Relaxed structures: LaLuCu2O2Te2

In LaLuCu2O2Te2, every Te atom was replaced by S or Se. Each began in the structure of LaLuCu2O2Te2, and the atoms and the lattice relaxed within its symmetry.

LaLuCu2O2Te2 (P4mm), relaxed in r2SCAN:
{"group": "P4mm", "cell": {"a": 4.044, "c": 9.409}, "sites": [["Cu", "2c", 0, 0.5, 0.6218], ["La", "1a", 0, 0, 0.0021], ["Lu", "1b", 0.5, 0.5, 0.2391], ["O", "2c", 0, 0.5, 0.1372], ["Te", "1a", 0, 0, 0.4406], ["Te", "1b", 0.5, 0.5, 0.8027]]}

LaLuCu2O2Te2 (P4mm), relaxed in r2SCAN+D3(BJ)-ATM:
{"group": "P4mm", "cell": {"a": 4.029, "c": 9.346}, "sites": [["Cu", "2c", 0, 0.5, 0.6216], ["La", "1a", 0, 0, 0.0012], ["Lu", "1b", 0.5, 0.5, 0.2404], ["O", "2c", 0, 0.5, 0.1374], ["Te", "1a", 0, 0, 0.4399], ["Te", "1b", 0.5, 0.5, 0.8029]]}

LaLuCu2O2S2 (P4mm), relaxed in r2SCAN:
{"group": "P4mm", "cell": {"a": 3.868, "c": 8.405}, "sites": [["Cu", "2c", 0, 0.5, 0.6159], ["La", "1a", 0, 0, 0.9802], ["Lu", "1b", 0.5, 0.5, 0.2627], ["O", "2c", 0, 0.5, 0.1407], ["S", "1a", 0, 0, 0.4553], ["S", "1b", 0.5, 0.5, 0.7911]]}

LaLuCu2O2S2 (P4mm), relaxed in PBEsol:
{"group": "P4mm", "cell": {"a": 3.837, "c": 8.245}, "sites": [["Cu", "2c", 0, 0.5, 0.6165], ["La", "1a", 0, 0, 0.9778], ["Lu", "1b", 0.5, 0.5, 0.2654], ["O", "2c", 0, 0.5, 0.1404], ["S", "1a", 0, 0, 0.454], ["S", "1b", 0.5, 0.5, 0.7916]]}

LaLuCu2O2S2 (P4mm), relaxed in r2SCAN+D3(BJ)-ATM:
{"group": "P4mm", "cell": {"a": 3.855, "c": 8.353}, "sites": [["Cu", "2c", 0, 0.5, 0.6157], ["La", "1a", 0, 0, 0.9796], ["Lu", "1b", 0.5, 0.5, 0.264], ["O", "2c", 0, 0.5, 0.141], ["S", "1a", 0, 0, 0.4545], ["S", "1b", 0.5, 0.5, 0.791]]}

LaLuCu2O2Se2 (P4mm), held on the lattice of LaLuCu2O2Te2, relaxed in r2SCAN:
{"group": "P4mm", "cell": {"a": 4.043, "c": 9.411}, "sites": [["Cu", "2c", 0, 0.5, 0.6217], ["La", "1a", 0, 0, 0.993], ["Lu", "1b", 0.5, 0.5, 0.2378], ["O", "2c", 0, 0.5, 0.1355], ["Se", "1a", 0, 0, 0.4582], ["Se", "1b", 0.5, 0.5, 0.7992]]}

LaLuCu2O2Se2 (P4mm), held on the lattice of LaLuCu2O2Te2, relaxed in PBEsol:
{"group": "P4mm", "cell": {"a": 4.007, "c": 9.24}, "sites": [["Cu", "2c", 0, 0.5, 0.624], ["La", "1a", 0, 0, 0.9904], ["Lu", "1b", 0.5, 0.5, 0.2393], ["O", "2c", 0, 0.5, 0.1343], ["Se", "1a", 0, 0, 0.4578], ["Se", "1b", 0.5, 0.5, 0.7982]]}

LaLuCu2O2Se2 (P4mm), held on the lattice of LaLuCu2O2Te2, relaxed in r2SCAN+D3(BJ)-ATM:
{"group": "P4mm", "cell": {"a": 4.029, "c": 9.344}, "sites": [["Cu", "2c", 0, 0.5, 0.6214], ["La", "1a", 0, 0, 0.9928], ["Lu", "1b", 0.5, 0.5, 0.24], ["O", "2c", 0, 0.5, 0.1361], ["Se", "1a", 0, 0, 0.4563], ["Se", "1b", 0.5, 0.5, 0.7985]]}
